Relaxed structures: PtNi3Ge2

In PtNi3Ge2, a fraction x of the Ni atoms was replaced by Co. Every composition used one cell of 12 atoms with 6 of these sites, and the atoms and the lattice relaxed.

PtNi3Ge2 (P4mm), relaxed in PBEsol:
{"group": "P4mm", "cell": {"a": 3.557, "c": 6.068}, "sites": [["Ge", "1a", 0, 0, 0.6137], ["Ge", "1b", 0.5, 0.5, 0.1032], ["Ni", "1a", 0, 0, 0.0021], ["Ni", "2c", 0, 0.5, 0.3509], ["Pt", "1b", 0.5, 0.5, 0.7105]]}

PtCoNi2Ge2 (P4mm), relaxed in PBEsol:
{"group": "P4mm", "cell": {"a": 3.527, "c": 6.104}, "sites": [["Co", "1b", 0.5, 0.5, 0.9999], ["Ge", "1a", 0, 0, 0.1017], ["Ge", "1b", 0.5, 0.5, 0.6154], ["Ni", "2c", 0, 0.5, 0.3512], ["Pt", "1a", 0, 0, 0.712]]}

PtCoNi2Ge2 (P4mm), relaxed in HSE06:
{"group": "P4mm", "cell": {"a": 3.518, "c": 6.137}, "sites": [["Co", "1a", 0, 0, 0.993], ["Ge", "1a", 0, 0, 0.6142], ["Ge", "1b", 0.5, 0.5, 0.1033], ["Ni", "2c", 0, 0.5, 0.3527], ["Pt", "1b", 0.5, 0.5, 0.7154]]}

PtCo2NiGe2 (Pmm2), spin-polarized, relaxed in PBEsol:
{"group": "Pmm2", "cell": {"a": 3.553, "b": 3.564, "c": 6.022}, "sites": [["Co", "1a", 0, 0, 0.0069], ["Co", "1c", 0.5, 0, 0.35], ["Ge", "1a", 0, 0, 0.6123], ["Ge", "1d", 0.5, 0.5, 0.104], ["Ni", "1b", 0, 0.5, 0.3499], ["Pt", "1d", 0.5, 0.5, 0.7083]]}

PtCo2NiGe2 (Pmm2), spin-polarized, relaxed in r2SCAN (doubtful):
{"group": "Pmm2", "cell": {"a": 3.586, "b": 3.625, "c": 6.028}, "sites": [["Co", "1a", 0, 0, 0.3476], ["Co", "1c", 0.5, 0, 0.0166], ["Ge", "1b", 0, 0.5, 0.1035], ["Ge", "1c", 0.5, 0, 0.609], ["Ni", "1d", 0.5, 0.5, 0.3493], ["Pt", "1b", 0, 0.5, 0.7054]]}

Pt2Co5NiGe4 (Fmm2), spin-polarized, relaxed in r2SCAN (doubtful):
{"group": "Fmm2", "cell": {"a": 7.141, "b": 7.25, "c": 12.155}, "sites": [["Co", "4a", 0, 0, 0.4251], ["Co", "8b", 0.25, 0.25, 0.4252], ["Co", "8d", 0.2308, 0, 0.2555], ["Ge", "8c", 0, 0.2445, 0.8015], ["Ge", "8d", 0.2434, 0, 0.0563], ["Ni", "4a", 0, 0, 0.9235], ["Pt", "8c", 0, 0.2444, 0.6029]]}

PtCo3Ge2 (P4mm), spin-polarized, relaxed in PBEsol:
{"group": "P4mm", "cell": {"a": 3.592, "c": 5.939}, "sites": [["Co", "1b", 0.5, 0.5, 0.0222], ["Co", "2c", 0, 0.5, 0.3472], ["Ge", "1a", 0, 0, 0.1013], ["Ge", "1b", 0.5, 0.5, 0.6141], ["Pt", "1a", 0, 0, 0.6993]]}

PtCo3Ge2 (P4mm), spin-polarized, relaxed in r2SCAN:
{"group": "P4mm", "cell": {"a": 3.644, "c": 5.908}, "sites": [["Co", "1b", 0.5, 0.5, 0.0312], ["Co", "2c", 0, 0.5, 0.3458], ["Ge", "1a", 0, 0, 0.1028], ["Ge", "1b", 0.5, 0.5, 0.6107], ["Pt", "1a", 0, 0, 0.6952]]}

PtCo3Ge2 (P4mm), spin-polarized, relaxed in HSE06 (doubtful):
{"group": "P4mm", "cell": {"a": 3.635, "c": 6.237}, "sites": [["Co", "1b", 0.5, 0.5, 0.0253], ["Co", "2c", 0, 0.5, 0.3501], ["Ge", "1a", 0, 0, 0.0874], ["Ge", "1b", 0.5, 0.5, 0.6224], ["Pt", "1a", 0, 0, 0.6961]]}
